Cd5STe3Se (P1)

This crystal was built from Zn5STe4 (I-4; itself made from ZnTe by substitution) by replacing Zn by Cd, then replacing 25% of the Te by Se in an ordered pattern.

Method
The geometry is from HSE06 (our DFT code, 420 eV cutoff). Values from r2SCAN (our DFT code) follow a separate relaxation.

Computing times, on virtual CPUs of a shared AMD EPYC server
Method | k-points | One run
HSE06 (our DFT code) | 3×3×3 | 1.7 min on 2 CPUs
r2SCAN (our DFT code) | 5×5×5 | 3.5 min on 2 CPUs
One run is the wall time to compute the 10-atom cell from scratch, at fixed geometry with those k-points, plus any analysis of its bands, orbitals and charges, which differs between methods. Semilocal runs correct the energies, forces and stresses of HSE06 (our DFT code) for a coarse k-mesh, and a single run's time leaves them out.

Spin-orbit coupling is left out of the properties listed below, though the crystal holds Te. The formation energy's elemental references include the S8 molecule. The HSE06 k-mesh is coarse, which can put its gap about 0.05 eV off.

Structure
data_Cd5STe3Se
_symmetry_space_group_name_H-M 'P1'
_symmetry_Int_Tables_number 1
_cell_length_a 6.342
_cell_length_b 7.753
_cell_length_c 7.767
_cell_angle_alpha 80.42
_cell_angle_beta 65.91
_cell_angle_gamma 65.86
loop_
_atom_site_label
_atom_site_fract_x
_atom_site_fract_y
_atom_site_fract_z
S1 0.2468 0.5023 0.5048
Cd1 0.1328 0.208 0.5976
Cd2 0.2997 0.6069 0.7777
Cd3 0.4927 0.9968 0.9872
Cd4 0.6632 0.4057 0.2206
Cd5 0.9101 0.7826 0.4169
Se1 0.4555 0.896 0.6924
Te1 0.6535 0.3032 0.8923
Te2 0.8505 0.6976 0.1017
Te3 0.0452 0.1009 0.3088

Stability
At 0 K, HSE06 finds no imaginary vibration at the zone centre. Its HSE06 energy of mixing from Cd5STe4 and Cd5SSe4 in the I-4 structure is +5 meV/atom.

Properties
Property | HSE06 | r2SCAN
Band gap (eV) | 1.46 | 1.08
Formation energy (eV/atom) | −0.656 | −0.644
Volume per atom (Å³) | 31.82 | 31.72

In HSE06 the gap is direct. WC in the program GPAW disagrees on the band gap, giving 0.46 eV. BEEF-vdW typically makes a semiconductor's gap 0.9 eV too narrow. BEEF-vdW in the program VASP disagrees on the band gap, giving 0.52 eV.